Crystal record: Zr4CoAs (P4/mcc)

The starting structure is that of Zr4CoP (P4/mcc), with P replaced by As.

Method
VASP relaxed the atoms and the lattice in PBE, with PBE PAW potentials (Co, As, Zr_sv), a 520 eV cutoff, Gaussian smearing of 0.1 eV and 4×4×5 k-points along the computed cell's own vectors. The spins are collinear and spin–orbit coupling is left out, so no moment has an orbital part. An atom's moment is the part within a sphere round it, so the atoms' moments needn't add up to the cell's.

Computing times, on virtual CPUs of a shared server
Method | k-points | Work | Runs | Total CPU time
PBE (VASP) | 4×4×5 | 1 cell of 12 atoms, relaxed | 7 | 5.6 h
A total includes any relaxation, mostly from another method's geometry, and further runs for band edges, spin states, other properties or references, whose cells and meshes can differ.

The PBE formation energy is against the pure elements, each relaxed by the same method, and has no fitted corrections. In a test on known compounds, such values lay typically 0.05 eV per atom from measured enthalpies, and over 0.18 in one case of ten. It doesn't show whether the crystal is stable against other compounds.

Results
Property | Method and value
Net spin moment of the 12-atom cell | PBE gives 0.00 μB
Formation energy | PBE gives −0.566 eV/atom
Volume | PBE gives 19.35 Å³ per atom

In PBE the state given has no atom with a moment of 0.1 μB or more, and no gap or one of under 0.1 eV. Its spins started with sizes of 2.5 μB on Co. The crystal was first relaxed from a start with parallel spins, and two other patterns of signs were then tried at that geometry. Both ended with much the same moments as the first. An order that wasn't tried may lie lower. The relaxation kept the symmetry of the atoms and their starting spins. Any distortions of under 0.02 Å were then averaged out.

Structure
The crystal is tetragonal, P4/mcc (No. 124), with a = 6.488 Å, c = 5.517 Å. These and the sites are of the conventional cell, and the computed one has 12 atoms.

Element | Site | Position | Spin moment in PBE (μB)
Co | 2a | 0, 0, 1/4 | 0.00
As | 2c | 1/2, 1/2, 1/4 | 0.00
Zr | 8m | 0.1522, 0.3268, 0 | 0.00